Computed properties of Hf4GeSi (P4/mcc)

The starting structure is a calculated one from the Alexandria database (agm005877002).

r2SCAN: meta-GGA DFT (our DFT code), gave the structure
HSE06: hybrid DFT (our DFT code), at the r2SCAN geometry
PBEsol: plane-wave DFT (our DFT code), relaxed for itself
PET-OMat-S: machine-learned potential, relaxed for itself

Computing times, on virtual CPUs of a shared AMD EPYC server
Method | k-points | One run
r2SCAN (our DFT code) | 5×5×6 | 88 s on 1 CPU
r2SCAN (VASP) | 5×5×6 | not given
PBEsol (our DFT code) | 5×5×6 | 50 s on 1 CPU
TM (VASP) | 5×5×6 | not given
r2SCAN+rVV10+SOC (our DFT code) | 5×5×6 | 94 s on 4 CPUs
HSE06 (our DFT code) | 5×5×6 | 2 min on 8 CPUs
PET-OMat-S | n/a | under 1 s on 1 CPU
One run is the wall time to compute the 12-atom cell from scratch, at fixed geometry with those k-points, plus any analysis of its bands, orbitals and charges, which differs between methods.

HSE06 tends to make a metal's bands too wide and its moments too large, so a GGA is often nearer to measurement. The density of states is a broadened average over interpolated bands, and can be 20% or more from the value at the Fermi level itself.

Property | Method and value
Formation energy (eV/atom) | r2SCAN gives −0.756, PBEsol gives −0.759, PET-OMat-S gives −0.689
Volume per atom (Å³) | r2SCAN gives 18.87, PBEsol gives 18.48, PET-OMat-S gives 19.08
Bulk modulus (GPa) | PBEsol gives 145, PET-OMat-S gives 134
Density of states within 0.4 eV of E_F (states/eV per atom) | r2SCAN gives 0.36, HSE06 gives 0.26, PBEsol gives 0.44
Shear modulus (GPa) | PBEsol gives 101, PET-OMat-S gives 89
Debye temperature from elasticity (K) | PBEsol gives 359, PET-OMat-S gives 339
Highest phonon at Γ (cm⁻¹) | PBEsol gives 343, PET-OMat-S gives 338

It has no band gap in r2SCAN, and the states at the Fermi level are mainly Hf d. It has none in HSE06 either. With 7×7×9 k-points in place of 5×5×6, r2SCAN gives a density of states within 0.4 eV of E_F of 0.40 states/eV per atom.

At 0 K, PBEsol finds no imaginary vibration at the zone centre.

The crystal is tetragonal (P4/mcc). Its primitive cell in POSCAR format:
Hf4GeSi
1.0
6.58 0 0
0 6.58 0
0 0 5.2288
Si Ge Hf
2 2 8
Direct
0.5 0.5 0.25
0.5 0.5 0.75
0 0 0.25
0 0 0.75
0.1585 0.3466 0
0.8415 0.6534 0
0.6534 0.1585 0
0.3466 0.8415 0
0.1585 0.6534 0.5
0.8415 0.3466 0.5
0.6534 0.8415 0.5
0.3466 0.1585 0.5